Relaxed structures: FePt2Ni

Superlattices of FePt2Ni and CoPt2Ni were built with (100) interfaces. Each has n planes of Fe and then n of Co, and n was varied. Indices refer to the conventional cell of the ordered crystal (Pmmm). On the tetragonal axes of the simpler crystal in which Fe and Ni aren't told apart, (100) is of the type {100}. Each stands free: its atoms and lattice relaxed, so the two kinds of layer share one in-plane lattice. The two pure crystals are given unstrained, in the same structure.

FeCoPt4Ni2 (Pmmm), 2 + 2 superlattice, spin-polarized, relaxed in PBEsol (VASP):
{"group": "Pmmm", "cell": {"a": 3.626, "b": 5.362, "c": 10.699}, "sites": [["Co", "2r", 0, 0.5, 0.1236], ["Fe", "2r", 0, 0.5, 0.3715], ["Ni", "2q", 0, 0, 0.1228], ["Ni", "2q", 0, 0, 0.3734], ["Pt", "2o", 0.5, 0.2507, 0], ["Pt", "2p", 0.5, 0.2486, 0.5], ["Pt", "4v", 0.5, 0.2492, 0.2493]]}

CoPt2Ni (Pmmm), spin-polarized, relaxed in PBEsol (VASP):
{"group": "Pmmm", "cell": {"a": 2.666, "b": 3.62, "c": 5.336}, "sites": [["Co", "1c", 0, 0, 0.5], ["Ni", "1a", 0, 0, 0], ["Pt", "2t", 0.5, 0.5, 0.2505]]}
